Relaxed structures: LaLuO3

Hydrostatic pressure was applied to LaLuO3. The atoms and the lattice relaxed at each pressure.

LaLuO3 (P3m1), relaxed in PBEsol (VASP):
{"group": "P3m1", "cell": {"a": 3.748, "c": 5.873}, "sites": [["La", "1a", 0, 0, 0.2255], ["Lu", "1b", "1/3", "2/3", 0.7351], ["O", "1a", 0, 0, 0.6715], ["O", "1b", "1/3", "2/3", 0.3702], ["O", "1c", "2/3", "1/3", 0.9977]]}

LaLuO3 (P3m1), at 3 GPa, relaxed in PBEsol (VASP):
{"group": "P3m1", "cell": {"a": 3.731, "c": 5.796}, "sites": [["La", "1a", 0, 0, 0.2253], ["Lu", "1b", "1/3", "2/3", 0.7375], ["O", "1a", 0, 0, 0.6718], ["O", "1b", "1/3", "2/3", 0.3695], ["O", "1c", "2/3", "1/3", 0.9958]]}

LaLuO3 (P3m1), at 6 GPa, relaxed in PBEsol (VASP):
{"group": "P3m1", "cell": {"a": 3.717, "c": 5.725}, "sites": [["La", "1a", 0, 0, 0.2249], ["Lu", "1b", "1/3", "2/3", 0.7396], ["O", "1a", 0, 0, 0.6722], ["O", "1b", "1/3", "2/3", 0.3689], ["O", "1c", "2/3", "1/3", 0.9943]]}

LaLuO3 (P3m1), at 12 GPa, relaxed in PBEsol (VASP):
{"group": "P3m1", "cell": {"a": 3.692, "c": 5.599}, "sites": [["La", "1a", 0, 0, 0.2239], ["Lu", "1b", "1/3", "2/3", 0.7431], ["O", "1a", 0, 0, 0.6733], ["O", "1b", "1/3", "2/3", 0.3676], ["O", "1c", "2/3", "1/3", 0.9921]]}
